Trigonal CoNiSn4 from first principles

This crystal was modelled from CoNiSi4 (R-3m; itself made from CoSi2 by substitution) by replacing Si by Sn.

How was it computed?
Structure relaxed by LDA in the program VASP. Also run on that structure: r2SCAN+rVV10 (VASP). Relaxed separately: the machine-learned potential PET-OMat-S.

Computing times, on virtual CPUs of a shared server
Method | k-points | One run
LDA (VASP) | 10×10×10 | 2.9 min on 2 CPUs
r2SCAN+rVV10 (VASP) | 10×10×10 | 8.2 min on 8 CPUs
PET-OMat-S | n/a | under 1 s on 1 CPU
One run is the wall time to compute the 6-atom cell from scratch, at fixed geometry with those k-points, plus any analysis of its bands, orbitals and charges, which differs between methods.

The density of states is a broadened average over interpolated bands, and can be 20% or more from the value at the Fermi level itself. The properties listed below are for a state with no moment on Co or Ni.

Where are the atoms?
The crystal is trigonal, R-3m (No. 166, hexagonal axes), with a = 4.305 Å, c = 21.141 Å. Its sites are Sn 6c (0, 0, 0.1235), 6c (0, 0, 0.3738); Co 3a (0, 0, 0); Ni 3b (0, 0, 1/2).

What is known of its stability?
At 0 K, PET-OMat-S finds no imaginary vibration in a supercell of 24 atoms.

What does the calculation predict?
Method | Formation energy (eV/atom) | Volume per atom (Å³) | Bulk modulus (GPa) | Density of states at E_F (states/eV per atom)
LDA | −0.217 | 18.85 | n/a | 0.39
PET-OMat-S | −0.130 | 20.15 | 84 | n/a
r2SCAN+rVV10 | n/a | n/a | n/a | 0.30

It has no band gap in LDA.